Relaxed structures: InGa3Al3As7

Biaxial strain was applied to InGa3Al3As7 in the (0001) plane. Positive strain is tensile. Indices refer to the conventional cell of the ordered crystal (R3m). The atoms and the rest of the lattice relaxed, so that the only stress is the imposed one.

InGa3Al3As7 (R3m), relaxed in HSE06:
{"group": "R3m", "cell": {"a": 4.059, "c": 69.754}, "sites": [["Al", "3a", 0, 0, 0.1432], ["Al", "3a", 0, 0, 0.2837], ["Al", "3a", 0, 0, 0.5702], ["As", "3a", 0, 0, 0.038], ["As", "3a", 0, 0, 0.1785], ["As", "3a", 0, 0, 0.3187], ["As", "3a", 0, 0, 0.4652], ["As", "3a", 0, 0, 0.6056], ["As", "3a", 0, 0, 0.7516], ["As", "3a", 0, 0, 0.8921], ["Ga", "3a", 0, 0, 0.4298], ["Ga", "3a", 0, 0, 0.7163], ["Ga", "3a", 0, 0, 0.8568], ["In", "3a", 0, 0, 0.0003]]}

InGa3Al3As7 (R3m), relaxed in r2SCAN+D4:
{"group": "R3m", "cell": {"a": 4.038, "c": 69.412}, "sites": [["Al", "3a", 0, 0, 0.4299], ["Al", "3a", 0, 0, 0.7164], ["Al", "3a", 0, 0, 0.8568], ["As", "3a", 0, 0, 0.108], ["As", "3a", 0, 0, 0.2484], ["As", "3a", 0, 0, 0.3945], ["As", "3a", 0, 0, 0.5349], ["As", "3a", 0, 0, 0.6813], ["As", "3a", 0, 0, 0.8215], ["As", "3a", 0, 0, 0.9618], ["Ga", "3a", 0, 0, 0.1432], ["Ga", "3a", 0, 0, 0.2836], ["Ga", "3a", 0, 0, 0.5702], ["In", "3a", 0, 0, 0.9996]]}

InGa3Al3As7 (R3m), -0.75% biaxial strain in the (0001) plane, relaxed in HSE06:
{"group": "R3m", "cell": {"a": 4.029, "c": 70.005}, "sites": [["Al", "3a", 0, 0, 0.4297], ["Al", "3a", 0, 0, 0.7163], ["Al", "3a", 0, 0, 0.8567], ["As", "3a", 0, 0, 0.108], ["As", "3a", 0, 0, 0.2485], ["As", "3a", 0, 0, 0.3945], ["As", "3a", 0, 0, 0.5349], ["As", "3a", 0, 0, 0.6814], ["As", "3a", 0, 0, 0.8216], ["As", "3a", 0, 0, 0.962], ["Ga", "3a", 0, 0, 0.1431], ["Ga", "3a", 0, 0, 0.2836], ["Ga", "3a", 0, 0, 0.5701], ["In", "3a", 0, 0, 0.9996]]}

InGa3Al3As7 (R3m), -0.75% biaxial strain in the (0001) plane, relaxed in PBEsol:
{"group": "R3m", "cell": {"a": 4.017, "c": 69.811}, "sites": [["Al", "3a", 0, 0, 0.1432], ["Al", "3a", 0, 0, 0.2838], ["Al", "3a", 0, 0, 0.5702], ["As", "3a", 0, 0, 0.0381], ["As", "3a", 0, 0, 0.1784], ["As", "3a", 0, 0, 0.3187], ["As", "3a", 0, 0, 0.465], ["As", "3a", 0, 0, 0.6054], ["As", "3a", 0, 0, 0.7515], ["As", "3a", 0, 0, 0.8919], ["Ga", "3a", 0, 0, 0.4298], ["Ga", "3a", 0, 0, 0.7164], ["Ga", "3a", 0, 0, 0.8568], ["In", "3a", 0, 0, 0.0006]]}

InGa3Al3As7 (R3m), -0.75% biaxial strain in the (0001) plane, relaxed in r2SCAN:
{"group": "R3m", "cell": {"a": 4.022, "c": 69.906}, "sites": [["Al", "3a", 0, 0, 0.1433], ["Al", "3a", 0, 0, 0.2837], ["Al", "3a", 0, 0, 0.5702], ["As", "3a", 0, 0, 0.0381], ["As", "3a", 0, 0, 0.1784], ["As", "3a", 0, 0, 0.3186], ["As", "3a", 0, 0, 0.4651], ["As", "3a", 0, 0, 0.6054], ["As", "3a", 0, 0, 0.7516], ["As", "3a", 0, 0, 0.892], ["Ga", "3a", 0, 0, 0.4299], ["Ga", "3a", 0, 0, 0.7165], ["Ga", "3a", 0, 0, 0.8568], ["In", "3a", 0, 0, 0.0005]]}

InGa3Al3As7 (R3m), -0.75% biaxial strain in the (0001) plane, relaxed in r2SCAN+D4:
{"group": "R3m", "cell": {"a": 4.007, "c": 69.664}, "sites": [["Al", "3a", 0, 0, 0.1432], ["Al", "3a", 0, 0, 0.2837], ["Al", "3a", 0, 0, 0.5702], ["As", "3a", 0, 0, 0.0382], ["As", "3a", 0, 0, 0.1784], ["As", "3a", 0, 0, 0.3186], ["As", "3a", 0, 0, 0.465], ["As", "3a", 0, 0, 0.6054], ["As", "3a", 0, 0, 0.7516], ["As", "3a", 0, 0, 0.8919], ["Ga", "3a", 0, 0, 0.4299], ["Ga", "3a", 0, 0, 0.7165], ["Ga", "3a", 0, 0, 0.8568], ["In", "3a", 0, 0, 0.0006]]}

InGa3Al3As7 (R3m), -1.5% biaxial strain in the (0001) plane, relaxed in HSE06:
{"group": "R3m", "cell": {"a": 3.998, "c": 70.263}, "sites": [["Al", "3a", 0, 0, 0.1434], ["Al", "3a", 0, 0, 0.2838], ["Al", "3a", 0, 0, 0.5703], ["As", "3a", 0, 0, 0.038], ["As", "3a", 0, 0, 0.1784], ["As", "3a", 0, 0, 0.3185], ["As", "3a", 0, 0, 0.465], ["As", "3a", 0, 0, 0.6054], ["As", "3a", 0, 0, 0.7515], ["As", "3a", 0, 0, 0.8919], ["Ga", "3a", 0, 0, 0.43], ["Ga", "3a", 0, 0, 0.7165], ["Ga", "3a", 0, 0, 0.8569], ["In", "3a", 0, 0, 0.0006]]}

InGa3Al3As7 (R3m), -1.5% biaxial strain in the (0001) plane, relaxed in PBEsol:
{"group": "R3m", "cell": {"a": 3.987, "c": 70.09}, "sites": [["Al", "3a", 0, 0, 0.4297], ["Al", "3a", 0, 0, 0.7162], ["Al", "3a", 0, 0, 0.8567], ["As", "3a", 0, 0, 0.1082], ["As", "3a", 0, 0, 0.2485], ["As", "3a", 0, 0, 0.3947], ["As", "3a", 0, 0, 0.5351], ["As", "3a", 0, 0, 0.6814], ["As", "3a", 0, 0, 0.8216], ["As", "3a", 0, 0, 0.9619], ["Ga", "3a", 0, 0, 0.1431], ["Ga", "3a", 0, 0, 0.2835], ["Ga", "3a", 0, 0, 0.5701], ["In", "3a", 0, 0, 0.9993]]}

InGa3Al3As7 (R3m), -1.5% biaxial strain in the (0001) plane, relaxed in r2SCAN:
{"group": "R3m", "cell": {"a": 3.992, "c": 70.158}, "sites": [["Al", "3a", 0, 0, 0.1433], ["Al", "3a", 0, 0, 0.2838], ["Al", "3a", 0, 0, 0.5702], ["As", "3a", 0, 0, 0.0381], ["As", "3a", 0, 0, 0.1783], ["As", "3a", 0, 0, 0.3185], ["As", "3a", 0, 0, 0.465], ["As", "3a", 0, 0, 0.6053], ["As", "3a", 0, 0, 0.7515], ["As", "3a", 0, 0, 0.8919], ["Ga", "3a", 0, 0, 0.43], ["Ga", "3a", 0, 0, 0.7166], ["Ga", "3a", 0, 0, 0.8569], ["In", "3a", 0, 0, 0.0006]]}

InGa3Al3As7 (R3m), -1.5% biaxial strain in the (0001) plane, relaxed in r2SCAN+D4:
{"group": "R3m", "cell": {"a": 3.977, "c": 69.922}, "sites": [["Al", "3a", 0, 0, 0.1433], ["Al", "3a", 0, 0, 0.2837], ["Al", "3a", 0, 0, 0.5702], ["As", "3a", 0, 0, 0.0382], ["As", "3a", 0, 0, 0.1783], ["As", "3a", 0, 0, 0.3185], ["As", "3a", 0, 0, 0.465], ["As", "3a", 0, 0, 0.6053], ["As", "3a", 0, 0, 0.7515], ["As", "3a", 0, 0, 0.8918], ["Ga", "3a", 0, 0, 0.43], ["Ga", "3a", 0, 0, 0.7166], ["Ga", "3a", 0, 0, 0.8569], ["In", "3a", 0, 0, 0.0007]]}

InGa3Al3As7 (R3m), -2.25% biaxial strain in the (0001) plane, relaxed in HSE06:
{"group": "R3m", "cell": {"a": 3.968, "c": 70.527}, "sites": [["Al", "3a", 0, 0, 0.1434], ["Al", "3a", 0, 0, 0.2839], ["Al", "3a", 0, 0, 0.5704], ["As", "3a", 0, 0, 0.0379], ["As", "3a", 0, 0, 0.1783], ["As", "3a", 0, 0, 0.3184], ["As", "3a", 0, 0, 0.4649], ["As", "3a", 0, 0, 0.6053], ["As", "3a", 0, 0, 0.7514], ["As", "3a", 0, 0, 0.8918], ["Ga", "3a", 0, 0, 0.43], ["Ga", "3a", 0, 0, 0.7166], ["Ga", "3a", 0, 0, 0.857], ["In", "3a", 0, 0, 0.0007]]}

InGa3Al3As7 (R3m), -2.25% biaxial strain in the (0001) plane, relaxed in PBEsol:
{"group": "R3m", "cell": {"a": 3.956, "c": 70.371}, "sites": [["Al", "3a", 0, 0, 0.1434], ["Al", "3a", 0, 0, 0.2839], ["Al", "3a", 0, 0, 0.5703], ["As", "3a", 0, 0, 0.038], ["As", "3a", 0, 0, 0.1783], ["As", "3a", 0, 0, 0.3185], ["As", "3a", 0, 0, 0.4648], ["As", "3a", 0, 0, 0.6052], ["As", "3a", 0, 0, 0.7514], ["As", "3a", 0, 0, 0.8917], ["Ga", "3a", 0, 0, 0.43], ["Ga", "3a", 0, 0, 0.7166], ["Ga", "3a", 0, 0, 0.8569], ["In", "3a", 0, 0, 0.0009]]}

InGa3Al3As7 (R3m), -2.25% biaxial strain in the (0001) plane, relaxed in r2SCAN:
{"group": "R3m", "cell": {"a": 3.961, "c": 70.418}, "sites": [["Al", "3a", 0, 0, 0.4297], ["Al", "3a", 0, 0, 0.7162], ["Al", "3a", 0, 0, 0.8566], ["As", "3a", 0, 0, 0.1083], ["As", "3a", 0, 0, 0.2485], ["As", "3a", 0, 0, 0.3948], ["As", "3a", 0, 0, 0.5351], ["As", "3a", 0, 0, 0.6816], ["As", "3a", 0, 0, 0.8217], ["As", "3a", 0, 0, 0.9619], ["Ga", "3a", 0, 0, 0.143], ["Ga", "3a", 0, 0, 0.2833], ["Ga", "3a", 0, 0, 0.57], ["In", "3a", 0, 0, 0.9992]]}

InGa3Al3As7 (R3m), -2.25% biaxial strain in the (0001) plane, relaxed in r2SCAN+D4:
{"group": "R3m", "cell": {"a": 3.947, "c": 70.186}, "sites": [["Al", "3a", 0, 0, 0.1434], ["Al", "3a", 0, 0, 0.2838], ["Al", "3a", 0, 0, 0.5703], ["As", "3a", 0, 0, 0.0381], ["As", "3a", 0, 0, 0.1782], ["As", "3a", 0, 0, 0.3184], ["As", "3a", 0, 0, 0.4649], ["As", "3a", 0, 0, 0.6052], ["As", "3a", 0, 0, 0.7515], ["As", "3a", 0, 0, 0.8917], ["Ga", "3a", 0, 0, 0.43], ["Ga", "3a", 0, 0, 0.7167], ["Ga", "3a", 0, 0, 0.8569], ["In", "3a", 0, 0, 0.0009]]}

InGa3Al3As7 (R3m), -2.25% biaxial strain in the (0001) plane, other dimensions held, relaxed in HSE06:
{"group": "R3m", "cell": {"a": 3.968, "c": 69.754}, "sites": [["Al", "3a", 0, 0, 0.1434], ["Al", "3a", 0, 0, 0.2838], ["Al", "3a", 0, 0, 0.5703], ["As", "3a", 0, 0, 0.038], ["As", "3a", 0, 0, 0.1783], ["As", "3a", 0, 0, 0.3185], ["As", "3a", 0, 0, 0.465], ["As", "3a", 0, 0, 0.6053], ["As", "3a", 0, 0, 0.7515], ["As", "3a", 0, 0, 0.8919], ["Ga", "3a", 0, 0, 0.43], ["Ga", "3a", 0, 0, 0.7165], ["Ga", "3a", 0, 0, 0.8569], ["In", "3a", 0, 0, 0.0006]]}

InGa3Al3As7 (R3m), -2.25% biaxial strain in the (0001) plane, other dimensions held, relaxed in PBEsol:
{"group": "R3m", "cell": {"a": 3.956, "c": 69.541}, "sites": [["Al", "3a", 0, 0, 0.1433], ["Al", "3a", 0, 0, 0.2838], ["Al", "3a", 0, 0, 0.5702], ["As", "3a", 0, 0, 0.0381], ["As", "3a", 0, 0, 0.1783], ["As", "3a", 0, 0, 0.3186], ["As", "3a", 0, 0, 0.4649], ["As", "3a", 0, 0, 0.6053], ["As", "3a", 0, 0, 0.7515], ["As", "3a", 0, 0, 0.8918], ["Ga", "3a", 0, 0, 0.4299], ["Ga", "3a", 0, 0, 0.7166], ["Ga", "3a", 0, 0, 0.8569], ["In", "3a", 0, 0, 0.0008]]}

InGa3Al3As7 (R3m), -2.25% biaxial strain in the (0001) plane, other dimensions held, relaxed in r2SCAN:
{"group": "R3m", "cell": {"a": 3.961, "c": 69.658}, "sites": [["Al", "3a", 0, 0, 0.4298], ["Al", "3a", 0, 0, 0.7163], ["Al", "3a", 0, 0, 0.8567], ["As", "3a", 0, 0, 0.1082], ["As", "3a", 0, 0, 0.2485], ["As", "3a", 0, 0, 0.3947], ["As", "3a", 0, 0, 0.535], ["As", "3a", 0, 0, 0.6816], ["As", "3a", 0, 0, 0.8217], ["As", "3a", 0, 0, 0.9618], ["Ga", "3a", 0, 0, 0.1431], ["Ga", "3a", 0, 0, 0.2834], ["Ga", "3a", 0, 0, 0.57], ["In", "3a", 0, 0, 0.9993]]}

InGa3Al3As7 (R3m), -2.25% biaxial strain in the (0001) plane, other dimensions held, relaxed in r2SCAN+D4:
{"group": "R3m", "cell": {"a": 3.947, "c": 69.413}, "sites": [["Al", "3a", 0, 0, 0.1433], ["Al", "3a", 0, 0, 0.2837], ["Al", "3a", 0, 0, 0.5702], ["As", "3a", 0, 0, 0.0382], ["As", "3a", 0, 0, 0.1783], ["As", "3a", 0, 0, 0.3184], ["As", "3a", 0, 0, 0.4649], ["As", "3a", 0, 0, 0.6052], ["As", "3a", 0, 0, 0.7515], ["As", "3a", 0, 0, 0.8918], ["Ga", "3a", 0, 0, 0.43], ["Ga", "3a", 0, 0, 0.7166], ["Ga", "3a", 0, 0, 0.8569], ["In", "3a", 0, 0, 0.0008]]}
